Relaxed structures: HfZrS2Te2

The amount of I in HfZrS2Te2 was varied, by putting it in place of one Te atom (next to 3 Hf) in cells of 24 and 12 atoms. In each cell the atoms and the lattice relaxed.

HfZrS2Te2 (P3m1), relaxed in PBE+D3(BJ):
{"group": "P3m1", "cell": {"a": 3.759, "c": 12.436}, "sites": [["Hf", "1a", 0, 0, 0.9706], ["S", "1b", "1/3", "2/3", 0.6361], ["S", "1c", "2/3", "1/3", 0.8655], ["Te", "1b", "1/3", "2/3", 0.1238], ["Te", "1c", "2/3", "1/3", 0.3741], ["Zr", "1a", 0, 0, 0.5297]]}

I substituting for Te (next to 3 Hf) in HfZrS2Te2 (P3m1), 12.5% I, relaxed in PBE+D3(BJ):
{"group": "P3m1", "cell": {"a": 7.511, "c": 12.485}, "sites": [["Hf", "1b", "1/3", "2/3", 0.9711], ["Hf", "3d", 0.3414, 0.1707, 0.9693], ["I", "1a", 0, 0, 0.1233], ["S", "1a", 0, 0, 0.6369], ["S", "1c", "2/3", "1/3", 0.86], ["S", "3d", 0.0007, 0.5004, 0.6368], ["S", "3d", 0.1651, 0.3302, 0.866], ["Te", "1c", "2/3", "1/3", 0.3754], ["Te", "3d", 0.1666, 0.3333, 0.3754], ["Te", "3d", 0.5006, 0.0012, 0.1231], ["Zr", "1b", "1/3", "2/3", 0.5297], ["Zr", "3d", 0.3336, 0.1668, 0.5306]]}

I substituting for Te (next to 3 Hf) in HfZrS2Te2 (P3m1), 25% I, relaxed in PBE+D3(BJ):
12
Lattice="3.7426 0 0 -1.8713 3.2412 0 0 0 25.1419" pbc="T T T"
I 0 2.161 1.527
Te 1.871 1.08 4.784
Zr 0 0 6.728
S 0 2.161 8.065
S 1.871 1.08 10.913
Hf 0 0 12.229
Te 0 2.161 14.142
Te 1.871 1.08 17.262
Zr 0 0 19.203
S 0 2.161 20.538
S 1.871 1.08 23.358
Hf 0 0 24.672
